Computed properties of Cu2VTeS3 (Cm)

Cu2VTeS3 was derived from Cu2VS4 (P-42m) by replacing 25% of the S by Te in an ordered pattern.

Method
r2SCAN+D3(BJ): meta-GGA DFT (our DFT code), gave the structure
HSE06+D3(BJ): hybrid DFT (our DFT code), relaxed for itself
rVV10: plane-wave DFT (our DFT code), relaxed for itself

Computing times, on virtual CPUs of a shared AMD EPYC server
Method | k-points | One run
r2SCAN+D3(BJ) (our DFT code) | 7×7×8 | 2.8 min on 1 CPU
rVV10 (our DFT code) | 7×7×8 | 93 s on 1 CPU
r2SCAN (our DFT code) | 7×7×8 | 1.8 min on 1 CPU
SCAN+rVV10 (VASP) | 7×7×8 | not given
HSE06+D3(BJ) (our DFT code) | 6×6×7 | 92 s on 4 CPUs
PBEsol+DMFT (w2dynamics) | 8×6×6 | not given
One run is the wall time to compute the 7-atom cell from scratch, at fixed geometry with those k-points, plus any analysis of its bands, orbitals and charges, which differs between methods. DMFT's k-points and times are for primitive cells, which can have fewer atoms, and one run covers its bands and all the iterations of its loop.

The formation energy's elemental references include the S8 molecule. HSE06+D3(BJ) (our DFT code): In tests on layered crystals, this functional made a layer's own lattice about 1% too small, and put the layers about 3% too close. HSE06+D3(BJ) tends to make a metal's bands too wide and its moments too large, so a GGA is often nearer to measurement. The density of states is a broadened average over interpolated bands, and can be 20% or more from the value at the Fermi level itself.

Properties
Property | r2SCAN+D3(BJ) | HSE06+D3(BJ) | rVV10
Formation energy (eV/atom) | −0.533 | −0.442 | −0.494
Volume per atom (Å³) | 21.76 | 20.30 | 22.70
Density of states within 0.4 eV of E_F (states/eV per atom) | 0.45 | 0.29 | 0.50

It has no band gap in r2SCAN+D3(BJ), and the states at the Fermi level are mainly S p, Te p and Cu d. It has none in HSE06+D3(BJ) either. Dynamical mean-field theory (PBEsol+DMFT in w2dynamics; U = 4.9 eV and J = 0.64 eV on V d; a static U of 3 eV on S p and 2 eV on Te p) describes the paramagnet at 600 K. Such results depend on U and J, and some true Mott insulators stay metals. The paramagnet is a Fermi liquid. It has a mass enhancement of 1.0 and no large unscreened d moment.

Stability
At 0 K, r2SCAN+D3(BJ) finds no imaginary vibration at the zone centre, though rVV10 finds almost no stiffness against one strain. Its r2SCAN+D3(BJ) energy of mixing from Cu2VS4 and Cu2VTe4 in the P-42m structure is −17 meV/atom.

Structure
data_Cu2VTeS3
_symmetry_space_group_name_H-M 'Cm'
_symmetry_Int_Tables_number 8
_cell_length_a 7.534
_cell_length_b 7.849
_cell_length_c 5.166
_cell_angle_alpha 90
_cell_angle_beta 94.39
_cell_angle_gamma 90
loop_
_atom_site_label
_atom_site_fract_x
_atom_site_fract_y
_atom_site_fract_z
Te1 0.7509 0 0.2877
S1 0.4924 0.2698 0.7535
S2 0.2476 0 0.233
V1 0.0032 0 0.9885
Cu1 0.2567 0.2402 0.992